Computed properties of WTiC (Cmmm)

This crystal was derived from HfTiC (Cmmm; itself made from Ti2N by substitution) by replacing Hf by W.

Method
The DFT code relaxed the cell in PBEsol, with the DFT code's soft PAW datasets, plane waves to 420 eV, Gaussian smearing of 0.1 eV. That geometry also served for r2SCAN+SOC.

Computing times, on virtual CPUs of a shared Intel Xeon (Granite Rapids) server
Method | k-points | Work | Runs | Total CPU time
PBEsol | 7×7×11 | 4 cells of 6 atoms, relaxed, some with phonons, elastic constants, plasma energy and resistivity | 131 | 8.8 h
r2SCAN+SOC | 7×7×11 | 2 cells of 6 atoms, fixed geometry, with plasma energy | 4 | 8.2 h
This crystal was computed as one of a series. A total includes any relaxation, mostly from another method's geometry, and further runs for band edges, spin states, other properties or references, whose cells and meshes can differ.

A machine-learned potential finds that this structure, once disturbed, distorts and gains at least 83 meV per atom. The formation energy's elemental references include diamond-cubic C. The plasma energy is the unscreened one, from the bands' slopes on the Fermi surface, which was sampled on a fine grid of its own, and not on the k-mesh. It is not the plasmon's energy, which is shifted by transitions between bands. Among metals that have been measured, Drude fits to optical data mostly come within 10% of such values for simple and noble metals. They are up to about 40% lower for transition metals and their compounds, and lower still for strongly correlated ones. The mean over directions is a root mean square. Spin-orbit coupling can matter with W: in tests on metals with 5d elements, it lowered the plasma energy by 5% typically and 17% at most. The product ρλ of resistivity and mean free path follows from the Fermi surface alone, which was sampled on a fine grid of its own, and not on the k-mesh. It assumes one mean free path λ for all electrons, and gives neither ρ nor λ by itself. The smaller it is, the less resistivity a thin film's or wire's surfaces add. As a guide to real films it is rough: among metals that have been measured, fits to resistivity against thickness match it for some, and are larger for most, at times tenfold. The mean over directions is a harmonic one. Spin-orbit coupling can matter with W: in tests on W and Pt, it raised ρλ by 10 to 25%.

Structure
The crystal is orthorhombic (Cmmm). Its primitive cell in JSON:
{"lattice_angstrom": [[3.479, -3.5124, 0.0], [3.479, 3.5124, 0.0], [0.0, 0.0, 3.0749]], "species": ["C", "C", "Ti", "Ti", "W", "W"], "fractional": [[0.5, 0.5, 0.5], [0.0, 0.0, 0.0], [0.2964, 0.7036, 0.0], [0.7036, 0.2964, 0.0], [0.7926, 0.7926, 0.5], [0.2074, 0.2074, 0.5]]}

Stability
At 0 K, PBEsol finds it unstable, with imaginary vibration at the zone centre (down to 72i cm⁻¹).

Properties
Method | Formation energy (eV/atom) | Volume per atom (Å³) | Drude plasma energy (mean over directions), in eV | Resistivity times mean free path, ρλ (mean over directions), in 10⁻¹⁶ Ω m²
PBEsol | −0.432 | 12.52 | 4.55 | 10.9
r2SCAN+SOC | n/a | n/a | 4.27 | 12.5

It has no band gap in PBEsol, and the states at the Fermi level are mainly W d and Ti d.